Ti2Co2SiGe (Pmc21)

This crystal was modelled from TiCoSi (Pnma) by making a 4 + 4 superlattice of Si and Ge (001) planes.

Method
Structure relaxed by r2SCAN in our DFT code. Relaxed separately: the hybrid HSE06 (our DFT code) and PBEsol (our DFT code).

Computing times, on virtual CPUs of a shared AMD EPYC server
Method | k-points | One run
r2SCAN (our DFT code) | 9×5×3 | 3.9 min on 2 CPUs
r2SCAN (VASP) | 9×5×3 | not given
PBEsol (our DFT code) | 9×5×3 | 4.9 min on 1 CPU
HSE06 (our DFT code) | 9×5×3 | 3 min on 16 CPUs
HSEsol (our DFT code) | 9×5×3 | 2.3 min on 16 CPUs
One run is the wall time to compute the 24-atom cell from scratch, at fixed geometry with those k-points, plus any analysis of its bands, orbitals and charges, which differs between methods.

The properties listed below are for a state with no moment on Co. HSE06 tends to make a metal's bands too wide and its moments too large, so a GGA is often nearer to measurement. The density of states is a broadened average over interpolated bands, and can be 20% or more from the value at the Fermi level itself. The k-mesh alone can make changes of about 3% in the density of states, so its trend here is hardly resolved.

Structure
The crystal is orthorhombic, Pmc21 (No. 26), with a = 3.731 Å, b = 13.789 Å, c = 6.147 Å. Its sites are Ge 2b (1/2, 0.1832, 0.735), 2a (0, 0.0714, 0.259); Si 2b (1/2, 0.3234, 0.230), 2a (0, 0.5685, 0.276); Ti 2b (1/2, 0.0243, 0.979), 2b (1/2, 0.4728, 0.493), 2a (0, 0.2284, 0.017), 2a (0, 0.7201, 0.011); Co 2b (1/2, 0.6532, 0.363), 2b (1/2, 0.1648, 0.355), 2a (0, 0.0924, 0.636), 2a (0, 0.4101, 0.145).

Properties
Property | Method and value
Formation energy (eV/atom) | r2SCAN gives −0.671, HSE06 gives −0.565, PBEsol gives −0.789
Volume per atom (Å³) | r2SCAN gives 13.18, HSE06 gives 13.02, PBEsol gives 12.99
Density of states within 0.4 eV of E_F (states/eV per atom) | r2SCAN gives 0.71, HSE06 gives 0.47, PBEsol gives 0.77

It has no band gap in r2SCAN, and the states at the Fermi level are mainly Ti d and Co d. It has none in HSE06 or HSEsol either.

Stability
At 0 K, the machine-learned potential PET-OMat-S finds no imaginary vibration in a supercell of 48 atoms.